Relaxed structures: Pb4SeTe3

In Pb4SeTe3, every Pb atom was replaced by Cd or Sn. Each began in the structure of Pb4SeTe3, and the atoms and the lattice relaxed within its symmetry.

Cd4SeTe3 (R-3m), unstable to distortion according to a learned potential, relaxed in LDA (VASP):
{"group": "R-3m", "cell": {"a": 4.121, "c": 40.968}, "sites": [["Cd", "6c", 0, 0, 0.1234], ["Cd", "6c", 0, 0, 0.3708], ["Se", "3a", 0, 0, 0], ["Te", "3b", 0, 0, 0.5], ["Te", "6c", 0, 0, 0.2524]]}

Sn4SeTe3 (R-3m), relaxed in LDA (VASP):
{"group": "R-3m", "cell": {"a": 4.358, "c": 42.552}, "sites": [["Se", "3a", 0, 0, 0], ["Sn", "6c", 0, 0, 0.1236], ["Sn", "6c", 0, 0, 0.3706], ["Te", "3b", 0, 0, 0.5], ["Te", "6c", 0, 0, 0.2529]]}

Sn4SeTe3 (R-3m), held on the lattice of Pb4SeTe3, relaxed in LDA (VASP):
{"group": "R-3m", "cell": {"a": 4.458, "c": 43.629}, "sites": [["Se", "3a", 0, 0, 0], ["Sn", "6c", 0, 0, 0.1237], ["Sn", "6c", 0, 0, 0.3708], ["Te", "3b", 0, 0, 0.5], ["Te", "6c", 0, 0, 0.2527]]}
